SrCuNi2F8 (Cmmm)

This crystal was modelled from SrCuCo2F8 (Cmmm) by replacing Co by Fe, then replacing Fe by Ni.

Method
VASP relaxed the cell in r2SCAN, with PBE PAW potentials (F, Ni, Cu, Sr_sv), a 520 eV cutoff, Gaussian smearing of 0.1 eV. That geometry also served for the hybrid HSE06 (VASP). A copy was also relaxed with PBEsol (VASP).

Computing times, on virtual CPUs of a shared Intel Xeon server
Method | k-points | One run
r2SCAN (VASP) | 7×7×6 | not given
PBEsol (VASP) | 7×7×6 | not given
HSE06 (VASP) | 4×4×3 | not given
PBEsol+DMFT (w2dynamics) | 8×8×6 | 17 min on 8 CPUs
One run is the wall time to compute the 12-atom cell from scratch, at fixed geometry with those k-points, plus any analysis of its bands, orbitals and charges, which differs between methods. DMFT's k-points and times are for primitive cells, which can have fewer atoms, and one run covers its bands and all the iterations of its loop.

The spins were started parallel, and another order may lie lower.

Structure
The crystal is orthorhombic (Cmmm). Its primitive cell in POSCAR format:
SrCuNi2F8
1.0
3.3649 -3.5878 0
3.3649 3.5878 0
0 0 6.5154
F Ni Cu Sr
8 2 1 1
Direct
0.667 0.333 0
0.333 0.667 0
0.6833 0.3167 0.5
0.3167 0.6833 0.5
0.2046 0.2046 0.2903
0.7954 0.7954 0.7097
0.7954 0.7954 0.2903
0.2046 0.2046 0.7097
0.5 0.5 0.2677
0.5 0.5 0.7323
0 0 0.5
0 0 0

Properties
Property | Method and value
Band gap (eV) | r2SCAN gives 1.02, HSE06 gives 4.31, PBEsol gives 0.00
Formation energy (eV/atom) | r2SCAN gives −2.560, PBEsol gives −2.099
Spin moment per atom (μB) | r2SCAN gives 0.42, HSE06 gives 0.42, PBEsol gives 0.35
Volume per atom (Å³) | r2SCAN gives 13.11, PBEsol gives 12.92

In r2SCAN the valence edge is mainly Cu d and Ni d; the conduction edge is mainly Cu d. In GPAW, PBEsol converged to another spin state. The Bethe-Salpeter method HSE06+BSE in the program VASP has no result, as its attraction between an electron and a hole came out nearly as large as the gap, or larger. Dynamical mean-field theory (PBEsol+DMFT in w2dynamics; U = 9.4 eV and J = 0.98 eV on Cu d; U = 8.9 eV and J = 0.93 eV on Ni d; a static U of 12 eV on F p) describes the paramagnet at 600 K. Such results depend on U and J, and a gap is typically 0.6 eV off. The paramagnet is an insulator, whose states are 83% Ni and Cu d just below the gap and 96% just above. It has a gap of about 6.5 eV and unscreened d moments of up to 1.9 μB.

Stability
At 0 K, the machine-learned potential MACE-MPA-0 finds no imaginary vibration in a supercell of 48 atoms.